Monoclinic Ag2ZnSi2 from first principles

This crystal was built from Pd2ZnSi2 (C2/m) by replacing Pd by Ag.

Method
r2SCAN: meta-GGA DFT (our DFT code), gave the structure
HSE06: hybrid DFT (our DFT code), relaxed for itself
PBEsol: plane-wave DFT (our DFT code), relaxed for itself
RPA@r2SCAN: random-phase approximation (VASP), at the r2SCAN geometry

Computing times, on virtual CPUs of a shared AMD EPYC server
Method | k-points | One run
r2SCAN (our DFT code) | 8×8×8 | 59 s on 1 CPU
PBEsol (our DFT code) | 8×8×8 | 38 s on 1 CPU
revTPSS (VASP) | 8×8×8 | not given
HISS (our DFT code) | 7×7×7 | 54 s on 4 CPUs
HSE06 (our DFT code) | 7×7×7 | 43 s on 4 CPUs
RPA@r2SCAN (VASP) | n/a | not given
One run is the wall time to compute the 5-atom cell from scratch, at fixed geometry with those k-points, plus any analysis of its bands, orbitals and charges, which differs between methods. The RPA's time for a cell covers about twenty starts of its program, on the primitive cell and several k-meshes, which count as one run.

r2SCAN: This metal's shear constants change too much with the k-mesh or smearing to give. The RPA's numerical error is about 5 meV per atom in a crystal with a clear gap and 15 in one without, or at times three times that, so it doesn't resolve smaller differences. HSE06 tends to make a metal's bands too wide and its moments too large, so a GGA is often nearer to measurement. The density of states is a broadened average over interpolated bands, and can be 20% or more from the value at the Fermi level itself.

Structure
Monoclinic, C2/m (No. 12), with a = 5.500 Å, b = 7.120 Å, c = 4.713 Å, β = 103.8°
Si 4i (0.382, 0, 0.264)
Zn 2c (0, 0, 1/2)
Ag 4g (0, 0.207, 0)

Properties
Property | Method and value
Formation energy (eV/atom) | r2SCAN gives 0.304, HSE06 gives 0.303, PBEsol gives 0.215, RPA@r2SCAN gives 0.331
Volume per atom (Å³) | r2SCAN gives 17.93, HSE06 gives 18.12, PBEsol gives 17.43
Bulk modulus (GPa) | r2SCAN gives 84, PBEsol gives 96
Density of states at E_F (states/eV per atom) | r2SCAN gives 0.30, HSE06 gives 0.26, PBEsol gives 0.32
Highest phonon at Γ (cm⁻¹) | HSE06 gives 442, PBEsol gives 437

It has no band gap in r2SCAN. It has none in HISS or HSE06 either. VdW-DF2 in the program VASP disagrees on the volume per atom, giving 21.39 Å³. The machine-learned potential SevenNet-0 has no result, as it relaxes the parent to another structure.

Stability
At 0 K, PBEsol finds no imaginary vibration at the zone centre. In r2SCAN it is unstable against its elements.